Relaxed structures: TaWCrN3

In TaWCrN3, every Ta atom was replaced by V, Nb, Mo or Ru. Each began in the structure of TaWCrN3, and the atoms and the lattice relaxed within its symmetry.

TaWCrN3 (P3m1), spin-polarized, unstable to distortion according to a learned potential, relaxed in r2SCAN (VASP):
{"group": "P3m1", "cell": {"a": 2.886, "c": 8.44}, "sites": [["Cr", "1a", 0, 0, 0.1547], ["N", "1c", "2/3", "1/3", 0.0082], ["N", "1c", "2/3", "1/3", 0.3431], ["N", "1c", "2/3", "1/3", 0.6604], ["Ta", "1a", 0, 0, 0.8385], ["W", "1a", 0, 0, 0.4952]]}

TaWCrN3 (P3m1), spin-polarized, unstable to distortion according to a learned potential, relaxed in PBEsol (VASP):
{"group": "P3m1", "cell": {"a": 2.846, "c": 8.25}, "sites": [["Cr", "1a", 0, 0, 0.1687], ["N", "1c", "2/3", "1/3", 0.0122], ["N", "1c", "2/3", "1/3", 0.3255], ["N", "1c", "2/3", "1/3", 0.6608], ["Ta", "1a", 0, 0, 0.8418], ["W", "1a", 0, 0, 0.4909]]}

VWCrN3 (P3m1), relaxed in PBEsol (VASP):
{"group": "P3m1", "cell": {"a": 2.767, "c": 8.012}, "sites": [["Cr", "1a", 0, 0, 0.1605], ["N", "1c", "2/3", "1/3", 0.0014], ["N", "1c", "2/3", "1/3", 0.3238], ["N", "1c", "2/3", "1/3", 0.6739], ["V", "1a", 0, 0, 0.8421], ["W", "1a", 0, 0, 0.4983]]}

NbWCrN3 (P3m1), not the ground state, unstable to distortion according to a learned potential, relaxed in r2SCAN (VASP) (doubtful):
{"group": "P3m1", "cell": {"a": 2.865, "c": 8.283}, "sites": [["Cr", "1a", 0, 0, 0.1666], ["N", "1c", "2/3", "1/3", 0.0148], ["N", "1c", "2/3", "1/3", 0.3275], ["N", "1c", "2/3", "1/3", 0.658], ["Nb", "1a", 0, 0, 0.8421], ["W", "1a", 0, 0, 0.4911]]}

NbWCrN3 (P3m1), not the ground state, unstable to distortion according to a learned potential, relaxed in PBEsol (VASP) (doubtful):
{"group": "P3m1", "cell": {"a": 2.842, "c": 8.249}, "sites": [["Cr", "1a", 0, 0, 0.1674], ["N", "1c", "2/3", "1/3", 0.0148], ["N", "1c", "2/3", "1/3", 0.3259], ["N", "1c", "2/3", "1/3", 0.6588], ["Nb", "1a", 0, 0, 0.8418], ["W", "1a", 0, 0, 0.4913]]}

MoWCrN3 (P3m1), relaxed in PBEsol (VASP):
{"group": "P3m1", "cell": {"a": 2.809, "c": 8.227}, "sites": [["Cr", "1a", 0, 0, 0.1649], ["Mo", "1a", 0, 0, 0.8423], ["N", "1c", "2/3", "1/3", 0.0122], ["N", "1c", "2/3", "1/3", 0.325], ["N", "1c", "2/3", "1/3", 0.6631], ["W", "1a", 0, 0, 0.4926]]}

RuWCrN3 (P3m1), unstable to distortion according to a learned potential, relaxed in PBEsol (VASP):
{"group": "P3m1", "cell": {"a": 2.786, "c": 8.399}, "sites": [["Cr", "1a", 0, 0, 0.1648], ["N", "1c", "2/3", "1/3", 0.0272], ["N", "1c", "2/3", "1/3", 0.3223], ["N", "1c", "2/3", "1/3", 0.6398], ["Ru", "1a", 0, 0, 0.8577], ["W", "1a", 0, 0, 0.4881]]}

VWCrN3 (P3m1), held on the lattice of TaWCrN3, spin-polarized, relaxed in r2SCAN (VASP):
{"group": "P3m1", "cell": {"a": 2.886, "c": 8.441}, "sites": [["Cr", "1a", 0, 0, 0.149], ["N", "1c", "2/3", "1/3", 0.3525], ["N", "1c", "2/3", "1/3", 0.6694], ["N", "1c", "2/3", "1/3", 0.9846], ["V", "1a", 0, 0, 0.8382], ["W", "1a", 0, 0, 0.5062]]}

VWCrN3 (P3m1), held on the lattice of TaWCrN3, spin-polarized, relaxed in PBEsol (VASP):
{"group": "P3m1", "cell": {"a": 2.846, "c": 8.25}, "sites": [["Cr", "1a", 0, 0, 0.1592], ["N", "1c", "2/3", "1/3", 0.3309], ["N", "1c", "2/3", "1/3", 0.6699], ["N", "1c", "2/3", "1/3", 0.9993], ["V", "1a", 0, 0, 0.842], ["W", "1a", 0, 0, 0.4988]]}
